Relaxed structures: TiW

Biaxial strain was applied to TiW in the (010) plane. Positive strain is tensile. Indices refer to the conventional cell of the ordered crystal (Cmmm). On the cubic axes of the simpler crystal in which Ti and W aren't told apart, (010) is of the type {110}. The atoms and the rest of the lattice relaxed, so that the only stress is the imposed one.

TiW (Cmmm), -0.8% biaxial strain in the (010) plane, relaxed in PBE (VASP):
{"group": "Cmmm", "cell": {"a": 3.148, "b": 4.576, "c": 4.451}, "sites": [["Ti", "2a", 0, 0, 0], ["W", "2c", 0, 0.5, 0.5]]}

TiW (Cmmm), +0.8% biaxial strain in the (010) plane, relaxed in PBE (VASP):
{"group": "Cmmm", "cell": {"a": 3.199, "b": 4.51, "c": 4.523}, "sites": [["Ti", "2a", 0, 0, 0], ["W", "2c", 0, 0.5, 0.5]]}

TiW (Cmmm), +1.6% biaxial strain in the (010) plane, relaxed in PBE (VASP):
{"group": "Cmmm", "cell": {"a": 3.224, "b": 4.479, "c": 4.559}, "sites": [["Ti", "2a", 0, 0, 0], ["W", "2c", 0, 0.5, 0.5]]}

TiW (Cmmm), +1.6% biaxial strain in the (010) plane, other dimensions held, relaxed in PBE (VASP):
{"group": "Cmmm", "cell": {"a": 3.224, "b": 4.542, "c": 4.559}, "sites": [["Ti", "2a", 0, 0, 0], ["W", "2c", 0, 0.5, 0.5]]}
